Relaxed structures: Bi2Ge3O9

In Bi2Ge3O9, one Bi atom in 4 was replaced by Mg, Zn or Cd. All runs used one cell of 28 atoms, in which the atoms and the lattice relaxed.

Mg substituting for Bi in Bi2Ge3O9 (P63/m), 1 in 4, spin-polarized, relaxed in r2SCAN:
{"group": "P3", "cell": {"a": 6.834, "c": 10.106}, "sites": [["Bi", "1b", "1/3", "2/3", 0.4745], ["Bi", "1c", "2/3", "1/3", 0.5273], ["Bi", "1c", "2/3", "1/3", 0.9809], ["Ge", "3d", 0.0638, 0.7702, 0.7525], ["Ge", "3d", 0.2934, 0.0655, 0.2497], ["Mg", "1b", "1/3", "2/3", 0.9936], ["O", "3d", 0.0588, 0.7891, 0.2525], ["O", "3d", 0.0657, 0.6365, 0.8971], ["O", "3d", 0.0681, 0.6405, 0.6045], ["O", "3d", 0.2694, 0.0572, 0.748], ["O", "3d", 0.428, 0.0699, 0.3971], ["O", "3d", 0.4317, 0.0618, 0.1065]]}

Mg substituting for Bi in Bi2Ge3O9 (P63/m), 1 in 4, spin-polarized, relaxed in PBEsol:
{"group": "P3", "cell": {"a": 6.79, "c": 10.186}, "sites": [["Bi", "1b", "1/3", "2/3", 0.4736], ["Bi", "1c", "2/3", "1/3", 0.5277], ["Bi", "1c", "2/3", "1/3", 0.9802], ["Ge", "3d", 0.0629, 0.7677, 0.7528], ["Ge", "3d", 0.2944, 0.0624, 0.2492], ["Mg", "1b", "1/3", "2/3", 0.996], ["O", "3d", 0.0565, 0.7833, 0.2536], ["O", "3d", 0.0628, 0.635, 0.6043], ["O", "3d", 0.063, 0.633, 0.8973], ["O", "3d", 0.2738, 0.057, 0.7471], ["O", "3d", 0.4277, 0.0637, 0.3973], ["O", "3d", 0.431, 0.0545, 0.1062]]}

Mg substituting for Bi in Bi2Ge3O9 (P63/m), 1 in 4, spin-polarized, relaxed in r2SCAN+rVV10:
{"group": "P3", "cell": {"a": 6.782, "c": 10.045}, "sites": [["Bi", "1b", "1/3", "2/3", 0.4696], ["Bi", "1c", "2/3", "1/3", 0.5318], ["Bi", "1c", "2/3", "1/3", 0.9772], ["Ge", "3d", 0.0667, 0.7707, 0.7523], ["Ge", "3d", 0.2954, 0.0669, 0.2495], ["Mg", "1b", "1/3", "2/3", 0.9997], ["O", "3d", 0.0601, 0.7876, 0.2524], ["O", "3d", 0.0666, 0.636, 0.8979], ["O", "3d", 0.069, 0.6406, 0.6031], ["O", "3d", 0.2728, 0.0598, 0.748], ["O", "3d", 0.4283, 0.0701, 0.3984], ["O", "3d", 0.4326, 0.0599, 0.1056]]}

Mg substituting for Bi in Bi2Ge3O9 (P63/m), 1 in 4, spin-polarized, relaxed in HSE06:
{"group": "P3", "cell": {"a": 6.883, "c": 10.196}, "sites": [["Bi", "1b", "1/3", "2/3", 0.4853], ["Bi", "1c", "2/3", "1/3", 0.5185], ["Bi", "1c", "2/3", "1/3", 0.9873], ["Ge", "3d", 0.0554, 0.7665, 0.754], ["Ge", "3d", 0.2916, 0.0666, 0.2489], ["Mg", "1b", "1/3", "2/3", 0.982], ["O", "3d", 0.0564, 0.6308, 0.8975], ["O", "3d", 0.0599, 0.793, 0.2482], ["O", "3d", 0.0685, 0.642, 0.6087], ["O", "3d", 0.2632, 0.0499, 0.7528], ["O", "3d", 0.4284, 0.0738, 0.3928], ["O", "3d", 0.4317, 0.0697, 0.1061]]}

Zn substituting for Bi in Bi2Ge3O9 (P63/m), 1 in 4, spin-polarized, relaxed in r2SCAN:
{"group": "P3", "cell": {"a": 6.929, "c": 10.036}, "sites": [["Bi", "1b", "1/3", "2/3", 0.4746], ["Bi", "1c", "2/3", "1/3", 0.5255], ["Bi", "1c", "2/3", "1/3", 0.9862], ["Ge", "3d", 0.061, 0.7724, 0.7506], ["Ge", "3d", 0.2904, 0.0676, 0.2522], ["O", "3d", 0.0608, 0.7942, 0.2587], ["O", "3d", 0.0613, 0.6409, 0.898], ["O", "3d", 0.0704, 0.6416, 0.6047], ["O", "3d", 0.2656, 0.0551, 0.7468], ["O", "3d", 0.4289, 0.0723, 0.1078], ["O", "3d", 0.4298, 0.0722, 0.3981], ["Zn", "1b", "1/3", "2/3", 0.9631]]}

Zn substituting for Bi in Bi2Ge3O9 (P63/m), 1 in 4, spin-polarized, relaxed in PBEsol:
{"group": "P3", "cell": {"a": 6.897, "c": 10.122}, "sites": [["Bi", "1b", "1/3", "2/3", 0.4741], ["Bi", "1c", "2/3", "1/3", 0.5254], ["Bi", "1c", "2/3", "1/3", 0.9872], ["Ge", "3d", 0.0587, 0.7696, 0.7503], ["Ge", "3d", 0.291, 0.0652, 0.2523], ["O", "3d", 0.0577, 0.6381, 0.8981], ["O", "3d", 0.0592, 0.7892, 0.2605], ["O", "3d", 0.0645, 0.6358, 0.6044], ["O", "3d", 0.2692, 0.0538, 0.7457], ["O", "3d", 0.4283, 0.0668, 0.1081], ["O", "3d", 0.4298, 0.0661, 0.3985], ["Zn", "1b", "1/3", "2/3", 0.9598]]}

Zn substituting for Bi in Bi2Ge3O9 (P63/m), 1 in 4, spin-polarized, relaxed in r2SCAN+rVV10:
{"group": "P3", "cell": {"a": 6.858, "c": 9.968}, "sites": [["Bi", "1b", "1/3", "2/3", 0.4691], ["Bi", "1c", "2/3", "1/3", 0.5302], ["Bi", "1c", "2/3", "1/3", 0.981], ["Ge", "3d", 0.0645, 0.7725, 0.751], ["Ge", "3d", 0.2926, 0.0679, 0.2511], ["O", "3d", 0.0611, 0.7912, 0.2572], ["O", "3d", 0.0622, 0.6396, 0.8995], ["O", "3d", 0.0705, 0.6411, 0.6033], ["O", "3d", 0.2698, 0.0581, 0.7473], ["O", "3d", 0.4296, 0.0711, 0.3992], ["O", "3d", 0.4304, 0.068, 0.106], ["Zn", "1b", "1/3", "2/3", 0.9757]]}

Zn substituting for Bi in Bi2Ge3O9 (P63/m), 1 in 4, spin-polarized, relaxed in HSE06:
{"group": "P3", "cell": {"a": 6.978, "c": 10.15}, "sites": [["Bi", "1b", "1/3", "2/3", 0.4856], ["Bi", "1c", "2/3", "1/3", 0.5176], ["Bi", "1c", "2/3", "1/3", 0.9936], ["Ge", "3d", 0.0537, 0.769, 0.7518], ["Ge", "3d", 0.2886, 0.0686, 0.2522], ["O", "3d", 0.054, 0.6346, 0.8967], ["O", "3d", 0.0617, 0.7979, 0.2547], ["O", "3d", 0.0711, 0.6436, 0.6084], ["O", "3d", 0.2597, 0.0487, 0.7505], ["O", "3d", 0.4288, 0.0789, 0.1085], ["O", "3d", 0.4303, 0.0766, 0.3942], ["Zn", "1b", "1/3", "2/3", 0.9522]]}

Cd substituting for Bi in Bi2Ge3O9 (P63/m), 1 in 4, spin-polarized, relaxed in r2SCAN (doubtful):
{"group": "P3", "cell": {"a": 6.841, "c": 10.177}, "sites": [["Bi", "1b", "1/3", "2/3", 0.4772], ["Bi", "1c", "2/3", "1/3", 0.525], ["Bi", "1c", "2/3", "1/3", 0.979], ["Cd", "1b", "1/3", "2/3", 0.0212], ["Ge", "3d", 0.0553, 0.7651, 0.7508], ["Ge", "3d", 0.2938, 0.0662, 0.2493], ["O", "3d", 0.0435, 0.6257, 0.896], ["O", "3d", 0.0594, 0.7896, 0.2491], ["O", "3d", 0.0657, 0.6377, 0.6048], ["O", "3d", 0.2662, 0.0493, 0.7458], ["O", "3d", 0.4266, 0.0707, 0.3957], ["O", "3d", 0.4339, 0.0618, 0.1078]]}

Cd substituting for Bi in Bi2Ge3O9 (P63/m), 1 in 4, spin-polarized, relaxed in PBEsol:
{"group": "P3", "cell": {"a": 6.808, "c": 10.267}, "sites": [["Bi", "1b", "1/3", "2/3", 0.4769], ["Bi", "1c", "2/3", "1/3", 0.5244], ["Bi", "1c", "2/3", "1/3", 0.9797], ["Cd", "1b", "1/3", "2/3", 0.018], ["Ge", "3d", 0.0531, 0.7624, 0.7508], ["Ge", "3d", 0.2936, 0.0611, 0.2495], ["O", "3d", 0.0409, 0.6234, 0.8958], ["O", "3d", 0.0553, 0.7833, 0.2522], ["O", "3d", 0.059, 0.6321, 0.6041], ["O", "3d", 0.2697, 0.0479, 0.7439], ["O", "3d", 0.4267, 0.0628, 0.3961], ["O", "3d", 0.4321, 0.054, 0.108]]}

Cd substituting for Bi in Bi2Ge3O9 (P63/m), 1 in 4, spin-polarized, relaxed in r2SCAN+rVV10:
{"group": "P3", "cell": {"a": 6.796, "c": 10.101}, "sites": [["Bi", "1b", "1/3", "2/3", 0.4715], ["Bi", "1c", "2/3", "1/3", 0.5301], ["Bi", "1c", "2/3", "1/3", 0.9752], ["Cd", "1b", "1/3", "2/3", 0.0274], ["Ge", "3d", 0.0592, 0.7663, 0.7504], ["Ge", "3d", 0.2959, 0.0689, 0.2496], ["O", "3d", 0.0463, 0.6257, 0.8964], ["O", "3d", 0.0618, 0.789, 0.2491], ["O", "3d", 0.0672, 0.6388, 0.6028], ["O", "3d", 0.2696, 0.0527, 0.7457], ["O", "3d", 0.4269, 0.0715, 0.3974], ["O", "3d", 0.4354, 0.0621, 0.1072]]}

Cd substituting for Bi in Bi2Ge3O9 (P63/m), 1 in 4, spin-polarized, relaxed in HSE06:
{"group": "P3", "cell": {"a": 6.883, "c": 10.273}, "sites": [["Bi", "1b", "1/3", "2/3", 0.4885], ["Bi", "1c", "2/3", "1/3", 0.5156], ["Bi", "1c", "2/3", "1/3", 0.9853], ["Cd", "1b", "1/3", "2/3", 0.0081], ["Ge", "3d", 0.045, 0.7603, 0.7523], ["Ge", "3d", 0.2915, 0.0647, 0.2481], ["O", "3d", 0.032, 0.6221, 0.8969], ["O", "3d", 0.0581, 0.7919, 0.2467], ["O", "3d", 0.0639, 0.6361, 0.6093], ["O", "3d", 0.2595, 0.0403, 0.7483], ["O", "3d", 0.4262, 0.0718, 0.3919], ["O", "3d", 0.4332, 0.0662, 0.1075]]}
